Trigonal Ca2Zn3Si from first principles

This crystal was derived from Ca2Hg3Ge (R-3m; itself made from Ca2Pd3Ge by substitution) by replacing Ge by Si, then replacing Hg by Zn.

How was it computed?
VASP relaxed the cell in PBE, with PBE PAW potentials (Si, Ca_sv, Zn), a 450 eV cutoff, Gaussian smearing of 0.1 eV. A copy was also relaxed with the machine-learned potential PET-OMAD-S.

Computing times, on virtual CPUs of a shared server
Method | k-points | One run
PBE (VASP) | 7×7×7 | 2 min on 1 CPU
PET-OMAD-S | n/a | under 1 s on 1 CPU
One run is the wall time to compute the 6-atom cell from scratch, at fixed geometry with those k-points, plus any analysis of its bands, orbitals and charges, which differs between methods.

The density of states is a broadened average over interpolated bands, and can be 20% or more from the value at the Fermi level itself.

Where are the atoms?
The crystal is trigonal (R-3m). Its primitive cell in extended XYZ format, in Å:
6
Lattice="2.7042 1.5613 -4.6546 0 -3.1225 -4.6546 -2.7042 1.5613 -4.6546" pbc="T T T"
Ca 0 0 -12.193
Ca 0 0 -1.771
Si 0 0 -6.982
Zn 1.352 -0.781 -4.655
Zn -1.352 -0.781 -4.655
Zn 0 1.561 -4.655

What is known of its stability?
At 0 K, PET-OMAD-S finds no imaginary vibration in a supercell of 48 atoms.

What does the calculation predict?
Property | Method and value
Formation energy (eV/atom) | PBE gives −0.278, PET-OMAD-S gives −0.314
Volume per atom (Å³) | PBE gives 19.65, PET-OMAD-S gives 18.49
Bulk modulus (GPa) | PET-OMAD-S gives 56
Density of states at E_F (states/eV per atom) | PBE gives 0.48

It has no band gap in PBE.